Relaxed structures: In4AsPSb2

In In4AsPSb2, every In atom was replaced by Al or Ga. Each began in the structure of In4AsPSb2, and the atoms and the lattice relaxed within its symmetry.

Ga4AsPSb2 (Pm), held on the lattice of In4AsPSb2, relaxed in PBE (VASP):
{"group": "Pm", "cell": {"a": 6.328, "b": 4.49, "c": 9.016, "beta": 90.03}, "sites": [["As", "1a", 0.7534, 0, 0.1142], ["Ga", "1a", 0.0238, 0, 0.8864], ["Ga", "1a", 0.9818, 0, 0.3599], ["Ga", "1b", 0.4813, 0.5, 0.6489], ["Ga", "1b", 0.5084, 0.5, 0.105], ["P", "1b", 0.2563, 0.5, 0.8822], ["Sb", "1a", 0.7479, 0, 0.6329], ["Sb", "1b", 0.2472, 0.5, 0.3705]]}
